Relaxed structures: Cu2SiS3

Films of Cu2SiS3 with (110) faces were cut to different thicknesses. Each has the bulk's composition, and bare surfaces. The in-plane lattice was held at the bulk's, and all atoms relaxed.

Cu2SiS3 (Cmc21), relaxed in r2SCAN+D4:
{"group": "Cmc2_1", "cell": {"a": 10.86, "b": 6.324, "c": 6.019}, "sites": [["Cu", "8b", 0.1611, 0.164, 0.5004], ["S", "4a", 0, 0.3446, 0.6574], ["S", "8b", 0.162, 0.1766, 0.1255], ["Si", "4a", 0, 0.3307, 0.0292]]}

The (110) surface of Cu2SiS3 (Cmc21), 5.4 Å film, relaxed in HSE06:
12
Lattice="6.3756 0 0 0 6.0587 0 0 0 16.7211" pbc="T T F"
S 2.014 1.042 6.346
S 4.137 3.872 6.314
Si 2.486 2.907 7.057
Cu 3.843 5.99 7.101
S 1.043 3.885 8.205
Cu 5.122 3.138 8.312
Cu 1.327 0.108 8.409
S 5.405 0.856 8.516
Cu 2.605 2.96 9.62
Si 3.962 5.936 9.665
S 2.312 0.842 10.408
S 4.435 4.071 10.375

The (110) surface of Cu2SiS3 (Cmc21), 5.4 Å film, relaxed in PBEsol:
12
Lattice="6.2606 0 0 0 6.0071 0 0 0 16.7211" pbc="T T F"
S 4.11 3.875 6.294
S 1.984 1.023 6.397
Cu 3.751 5.911 7.145
Si 2.524 2.87 7.186
Cu 4.993 3.099 8.284
S 0.975 3.876 8.256
Cu 1.339 0.096 8.437
S 5.357 0.872 8.465
Si 3.808 5.874 9.536
Cu 2.581 2.907 9.576
S 4.348 4.026 10.324
S 2.223 0.872 10.427

The (110) surface of Cu2SiS3 (Cmc21), 5.4 Å film, relaxed in r2SCAN:
12
Lattice="6.3122 0 0 0 6.042 0 0 0 16.7211" pbc="T T F"
S 4.114 3.896 6.279
S 2.017 1.036 6.388
Si 2.529 2.89 7.149
Cu 3.8 5.953 7.163
S 0.99 3.89 8.21
Cu 5.015 3.109 8.269
Cu 1.369 0.088 8.452
S 5.394 0.869 8.511
Cu 2.584 2.932 9.558
Si 3.855 5.911 9.572
S 4.367 4.057 10.333
S 2.27 0.875 10.442

The (110) surface of Cu2SiS3 (Cmc21), 5.4 Å film, relaxed in r2SCAN+D4:
12
Lattice="6.2834 0 0 0 6.019 0 0 0 16.7211" pbc="T T F"
S 4.103 3.88 6.271
S 1.999 1.026 6.386
Si 2.52 2.878 7.145
Cu 3.785 5.931 7.165
S 0.984 3.878 8.208
Cu 4.992 3.103 8.265
Cu 1.363 0.094 8.456
S 5.372 0.868 8.513
Cu 2.57 2.921 9.556
Si 3.836 5.887 9.576
S 4.356 4.036 10.335
S 2.252 0.87 10.45

The (110) surface of Cu2SiS3 (Cmc21), 10.9 Å film, relaxed in HSE06:
24
Lattice="6.3756 0 0 0 6.0587 0 0 0 22.1634" pbc="T T F"
S 1.966 1.019 6.231
S 4.135 3.827 6.322
Si 2.443 2.869 6.954
Cu 3.766 5.958 6.994
Cu 1.223 0.094 8.23
Cu 5.238 3.042 8.202
S 1.075 3.851 8.165
S 5.33 0.76 8.428
Cu 2.168 3.077 10.063
Si 4.302 0.224 10.168
S 2.285 0.784 10.205
S 4.346 4.04 10.229
S 5.327 1.011 11.935
Si 5.371 3.253 11.996
S 1.012 3.814 11.959
Cu 1.129 0.048 12.101
S 4.343 3.789 13.735
Cu 2.074 3.123 13.934
Cu 4.435 0.013 13.961
S 2.222 0.822 13.998
Cu 5.906 2.929 15.17
Si 0.854 5.898 15.209
S 5.538 0.798 15.841
S 1.331 4.048 15.933

The (110) surface of Cu2SiS3 (Cmc21), 10.9 Å film, relaxed in PBEsol:
24
Lattice="6.2606 0 0 0 6.0071 0 0 0 22.1634" pbc="T T F"
S 1.916 1.006 6.403
S 4.046 3.849 6.391
Si 2.457 2.821 7.244
Cu 3.638 5.875 7.15
S 0.916 3.864 8.239
Cu 1.166 0.081 8.339
Cu 4.996 3.009 8.26
S 5.235 0.784 8.434
Cu 2.131 3.013 9.941
Si 4.195 0.221 10.174
S 4.229 3.989 10.223
S 2.16 0.782 10.275
S 5.269 0.986 11.94
S 1.078 3.786 11.888
Si 5.303 3.225 11.989
Cu 1.106 0.01 12.223
S 4.264 3.788 13.729
Cu 2.071 3.085 13.825
Cu 4.502 0.005 13.903
S 2.321 0.861 13.924
Si 0.78 5.824 14.919
Cu 5.86 2.872 15.013
S 5.452 0.845 15.772
S 1.322 4.01 15.761

The (110) surface of Cu2SiS3 (Cmc21), 10.9 Å film, relaxed in r2SCAN:
24
Lattice="6.3122 0 0 0 6.042 0 0 0 22.1634" pbc="T T F"
S 1.945 1.017 6.342
S 4.077 3.862 6.342
Si 2.452 2.855 7.116
Cu 3.707 5.929 7.076
Cu 5.064 3.025 8.211
S 0.972 3.87 8.195
Cu 1.186 0.08 8.298
S 5.273 0.779 8.441
Cu 2.14 3.035 9.961
Si 4.241 0.217 10.178
S 4.279 4.018 10.222
S 2.216 0.779 10.254
S 5.298 0.997 11.941
S 1.049 3.8 11.909
Si 5.336 3.238 11.985
Cu 1.125 0.014 12.202
S 4.303 3.8 13.722
Cu 2.078 3.101 13.865
Cu 4.512 0.004 13.953
S 2.292 0.849 13.968
Si 0.813 5.876 15.048
Cu 5.87 2.908 15.088
S 5.499 0.841 15.822
S 1.319 4.038 15.821

The (110) surface of Cu2SiS3 (Cmc21), 10.9 Å film, relaxed in r2SCAN+D4:
24
Lattice="6.2834 0 0 0 6.019 0 0 0 22.1634" pbc="T T F"
S 1.933 0.994 6.309
S 4.097 3.83 6.367
Si 2.428 2.843 7.05
Cu 3.697 5.904 7.085
S 1.018 3.845 8.219
Cu 1.198 0.08 8.288
Cu 5.12 3.027 8.252
S 5.266 0.777 8.441
Cu 2.139 3.047 10.045
Si 4.231 0.217 10.175
S 2.213 0.79 10.232
S 4.265 3.999 10.217
S 5.268 0.989 11.946
S 1.036 3.8 11.932
Si 5.302 3.227 11.988
Cu 1.11 0.037 12.119
S 4.267 3.786 13.722
Cu 4.413 0.018 13.911
S 2.232 0.835 13.945
Cu 2.052 3.09 13.876
Cu 5.835 2.895 15.078
Si 0.822 5.853 15.113
S 5.435 0.82 15.796
S 1.316 4.004 15.854

The (110) surface of Cu2SiS3 (Cmc21), 16.3 Å film, relaxed in HSE06:
36
Lattice="6.3756 0 0 0 6.0587 0 0 0 27.6058" pbc="T T F"
S 1.953 1.009 6.174
S 4.124 3.815 6.272
Si 2.432 2.856 6.902
Cu 3.751 5.947 6.938
S 1.064 3.838 8.115
Cu 1.211 0.081 8.171
Cu 5.226 3.03 8.153
S 5.319 0.747 8.37
Cu 2.162 3.065 10.009
Si 4.288 0.21 10.108
S 2.274 0.771 10.147
S 4.341 4.027 10.183
S 5.32 0.998 11.874
S 1.005 3.798 11.908
Cu 1.086 0.03 12.016
Si 5.367 3.239 11.951
S 4.344 3.799 13.684
Cu 4.393 0.032 13.81
Cu 2.128 3.061 13.796
S 2.177 0.77 13.922
Cu 5.436 3.06 15.59
Si 1.154 0.209 15.655
S 5.516 0.769 15.698
S 1.202 4.027 15.732
S 2.181 0.998 17.422
Si 2.233 3.24 17.497
S 4.247 3.801 17.459
Cu 4.359 0.036 17.597
S 1.203 3.776 19.236
Cu 5.31 3.11 19.435
Cu 1.295 0 19.453
S 5.457 0.809 19.491
Cu 2.77 2.918 20.668
Si 4.09 5.885 20.703
S 2.398 0.785 21.334
S 4.568 4.038 21.432

The (110) surface of Cu2SiS3 (Cmc21), 16.3 Å film, relaxed in PBEsol:
36
Lattice="6.2606 0 0 0 6.0071 0 0 0 27.6058" pbc="T T F"
S 1.921 1.011 6.377
S 4.046 3.854 6.403
Si 2.455 2.817 7.24
Cu 3.635 5.884 7.157
S 0.912 3.856 8.241
Cu 1.16 0.071 8.297
Cu 4.99 3.002 8.268
S 5.239 0.779 8.445
Cu 2.129 3.013 9.942
Si 4.192 0.207 10.179
S 2.161 0.78 10.227
S 4.222 3.975 10.241
S 1.059 3.759 11.903
S 5.233 0.948 11.977
Si 5.29 3.194 12.002
Cu 1.036 6.001 12.039
S 4.264 3.778 13.745
Cu 4.295 0.019 13.832
Cu 2.109 3.023 13.774
S 2.14 0.774 13.861
Si 1.113 0.191 15.604
Cu 5.368 2.997 15.567
S 1.171 3.952 15.629
S 5.344 0.756 15.703
S 2.182 0.971 17.365
Si 2.212 3.21 17.427
S 4.242 3.784 17.379
Cu 4.274 0.009 17.664
S 1.165 3.782 19.16
Cu 5.244 3.074 19.308
Cu 1.413 6.005 19.338
S 5.492 0.852 19.365
Cu 2.769 2.88 20.449
Si 3.949 5.821 20.366
S 2.357 0.851 21.203
S 4.482 4.014 21.229

The (110) surface of Cu2SiS3 (Cmc21), 16.3 Å film, relaxed in r2SCAN:
36
Lattice="6.3122 0 0 0 6.042 0 0 0 27.6058" pbc="T T F"
S 1.943 1.021 6.302
S 4.071 3.865 6.325
Si 2.449 2.85 7.098
Cu 3.695 5.934 7.056
Cu 1.176 0.068 8.245
Cu 5.044 3.016 8.192
S 0.96 3.861 8.173
S 5.272 0.771 8.423
Cu 2.137 3.032 9.932
Si 4.233 0.203 10.155
S 2.212 0.776 10.196
S 4.272 4.005 10.216
S 5.272 0.967 11.937
S 1.035 3.778 11.897
Cu 1.057 0.001 12.028
Si 5.327 3.214 11.978
S 4.305 3.793 13.716
Cu 4.335 0.021 13.828
Cu 2.121 3.042 13.778
S 2.151 0.772 13.89
Si 1.13 0.193 15.627
Cu 5.399 3.022 15.577
S 5.421 0.757 15.709
S 1.185 3.988 15.669
S 2.185 0.984 17.39
S 4.244 3.797 17.41
Si 2.224 3.224 17.451
Cu 4.32 0.011 17.674
S 1.185 3.792 19.182
S 5.496 0.84 19.433
Cu 5.28 3.089 19.361
Cu 1.412 6.037 19.414
Cu 2.761 2.913 20.55
Si 4.008 5.871 20.508
S 2.386 0.844 21.281
S 4.514 4.042 21.303

The (110) surface of Cu2SiS3 (Cmc21), 16.3 Å film, relaxed in r2SCAN+D4:
36
Lattice="6.2834 0 0 0 6.019 0 0 0 27.6058" pbc="T T F"
S 1.931 0.989 6.287
S 4.096 3.823 6.363
Si 2.426 2.833 7.04
Cu 3.691 5.9 7.074
Cu 5.115 3.017 8.248
S 1.015 3.834 8.21
Cu 1.193 0.068 8.26
S 5.265 0.766 8.429
Cu 2.14 3.037 10.032
Si 4.225 0.204 10.159
S 2.209 0.78 10.203
S 4.263 3.985 10.216
S 5.257 0.969 11.937
S 1.03 3.781 11.928
Cu 1.062 0.017 12.034
Si 5.3 3.206 11.986
S 4.275 3.787 13.716
Cu 4.321 0.025 13.81
Cu 2.106 3.035 13.796
S 2.152 0.778 13.89
Si 1.127 0.197 15.62
Cu 5.365 3.027 15.571
S 5.397 0.772 15.678
S 1.17 3.978 15.669
S 2.164 0.976 17.39
Si 2.202 3.214 17.447
S 4.218 3.789 17.403
Cu 4.287 0.027 17.574
S 1.162 3.775 19.177
Cu 5.234 3.077 19.346
Cu 1.312 0.007 19.358
S 5.412 0.824 19.396
Cu 2.736 2.89 20.532
Si 4.001 5.842 20.566
S 2.331 0.813 21.243
S 4.496 3.998 21.319
